Relaxed structures: Cu2CdSiTe4

In Cu2CdSiTe4, one Cu atom in 8 was replaced by Mn or Pd. All runs used one cell of 32 atoms, in which the atoms and the lattice relaxed.

Mn substituting for Cu in Cu2CdSiTe4 (I-42m), 1 in 8, spin-polarized, relaxed in r2SCAN (VASP):
{"group": "I-4", "cell": {"a": 8.749, "c": 23.843}, "sites": [["Cd", "8g", 0.2451, 0.7496, 0.877], ["Cu", "2a", 0, 0, 0], ["Cu", "2b", 0, 0, 0.5], ["Cu", "2d", 0, 0.5, 0.75], ["Cu", "4e", 0, 0, 0.2469], ["Cu", "4f", 0, 0.5, 0.0009], ["Mn", "2c", 0, 0.5, 0.25], ["Si", "8g", 0.2474, 0.2514, 0.8761], ["Te", "8g", 0.0174, 0.2402, 0.31], ["Te", "8g", 0.0196, 0.2516, 0.8079], ["Te", "8g", 0.0197, 0.7488, 0.5564], ["Te", "8g", 0.0203, 0.7507, 0.0574]]}

Mn substituting for Cu in Cu2CdSiTe4 (I-42m), 1 in 8, spin-polarized, relaxed in PBEsol (GPAW):
{"group": "I-4", "cell": {"a": 8.643, "c": 23.605}, "sites": [["Cd", "8g", 0.2472, 0.7503, 0.8763], ["Cu", "2a", 0, 0, 0], ["Cu", "2b", 0, 0, 0.5], ["Cu", "2d", 0, 0.5, 0.75], ["Cu", "4e", 0, 0, 0.2473], ["Cu", "4f", 0, 0.5, 0.0008], ["Mn", "2c", 0, 0.5, 0.25], ["Si", "8g", 0.2484, 0.7485, 0.6242], ["Te", "8g", 0.0162, 0.2433, 0.3083], ["Te", "8g", 0.0173, 0.7491, 0.5562], ["Te", "8g", 0.0177, 0.2516, 0.8075], ["Te", "8g", 0.0187, 0.7505, 0.057]]}

Pd substituting for Cu in Cu2CdSiTe4 (I-42m), 1 in 8, relaxed in r2SCAN (VASP):
{"group": "I-4", "cell": {"a": 8.68, "c": 23.911}, "sites": [["Cd", "8g", 0.2477, 0.7489, 0.8754], ["Cu", "2a", 0, 0, 0], ["Cu", "2b", 0, 0, 0.5], ["Cu", "2d", 0, 0.5, 0.75], ["Cu", "4e", 0, 0, 0.2502], ["Cu", "4f", 0, 0.5, 0.0021], ["Pd", "2c", 0, 0.5, 0.25], ["Si", "8g", 0.2467, 0.7504, 0.6243], ["Te", "8g", 0.0188, 0.2461, 0.3094], ["Te", "8g", 0.0191, 0.7477, 0.5563], ["Te", "8g", 0.0211, 0.7511, 0.0584], ["Te", "8g", 0.0219, 0.2504, 0.8078]]}

Pd substituting for Cu in Cu2CdSiTe4 (I-42m), 1 in 8, relaxed in PBEsol (GPAW):
{"group": "I-4", "cell": {"a": 8.587, "c": 23.737}, "sites": [["Cd", "8g", 0.2472, 0.7483, 0.8755], ["Cu", "2a", 0, 0, 0], ["Cu", "2b", 0, 0, 0.5], ["Cu", "2d", 0, 0.5, 0.75], ["Cu", "4e", 0, 0, 0.25], ["Cu", "4f", 0, 0.5, 0.0023], ["Pd", "2c", 0, 0.5, 0.25], ["Si", "8g", 0.2468, 0.7509, 0.6244], ["Te", "8g", 0.016, 0.2462, 0.3088], ["Te", "8g", 0.0173, 0.7476, 0.5557], ["Te", "8g", 0.0187, 0.7512, 0.0581], ["Te", "8g", 0.0199, 0.2504, 0.8072]]}
